Nb2Co2SiGe (P21/m)

This crystal was built from NbCoGe (Pnma) by making a 2 + 2 superlattice of Ge and Si (001) planes.

Method
r2SCAN: meta-GGA DFT (VASP), gave the structure
PBEsol: plane-wave DFT (GPAW), relaxed for itself
MACE-MPA-0: machine-learned potential, relaxed for itself
BEEF-vdW: plane-wave DFT (VASP), at the r2SCAN geometry

Computing times, on virtual CPUs of a shared Intel Xeon server
Method | k-points | One run
r2SCAN (VASP) | 9×5×5 | not given
r2SCAN (GPAW) | 9×5×5 | 8.3 min on 8 CPUs
PBEsol (GPAW) | 9×5×5 | 3.2 min on 8 CPUs
BEEF-vdW (VASP) | 9×5×5 | not given
MACE-MPA-0 | n/a | under 1 s on 1 CPU
One run is the wall time to compute the 12-atom cell from scratch, at fixed geometry with those k-points, plus any analysis of its bands, orbitals and charges, which differs between methods.

The properties listed below are for a state with no moment on Co. BEEF-vdW is a GGA with nonlocal correlation for dispersion forces, fitted with surface chemistry in mind. The density of states is a broadened average over interpolated bands, and can be 20% or more from the value at the Fermi level itself.

Structure
The crystal is monoclinic, P21/m (No. 11), with a = 6.264 Å, b = 3.675 Å, c = 7.061 Å, β = 90.5°. Its sites are Co 2e (0.643, 3/4, 0.071), 2e (0.137, 3/4, 0.442); Si 2e (0.225, 1/4, 0.614); Ge 2e (0.271, 3/4, 0.119); Nb 2e (0.483, 1/4, 0.322), 2e (0.977, 1/4, 0.186).

Stability
At 0 K, MACE-MPA-0 finds no imaginary vibration in a supercell of 48 atoms.

Properties
Property | r2SCAN | PBEsol | MACE-MPA-0 | BEEF-vdW
Formation energy (eV/atom) | −0.578 | −0.682 | −0.600 | n/a
Volume per atom (Å³) | 13.55 | 13.42 | 13.88 | n/a
Bulk modulus (GPa) | n/a | n/a | 228 | n/a
Density of states within 0.4 eV of E_F (states/eV per atom) | 0.51 | 0.58 | n/a | 0.59

It has no band gap in r2SCAN, and the states at the Fermi level are mainly Co d and Nb d.